Relaxed structures: ZnIn2Se4

In ZnIn2Se4, a fraction x of the Se atoms was replaced by S. Every composition used one cell of 7 atoms with 4 of these sites, and the atoms and the lattice relaxed.

ZnIn2Se4 (P-42m), relaxed in vdW-DF (SIESTA):
{"group": "P-42m", "cell": {"a": 5.991, "c": 5.896}, "sites": [["In", "2f", 0, 0.5, 0.5], ["Se", "4n", 0.2647, 0.2647, 0.7829], ["Zn", "1a", 0, 0, 0]]}

ZnIn2Se2S2 (Cmm2), relaxed in vdW-DF (SIESTA):
{"group": "Cmm2", "cell": {"a": 8.196, "b": 8.416, "c": 5.725}, "sites": [["In", "4c", 0.25, 0.25, 0.5072], ["S", "4e", 0, 0.2517, 0.7794], ["Se", "4d", 0.2283, 0.5, 0.2175], ["Zn", "2a", 0, 0, 0.9919]]}
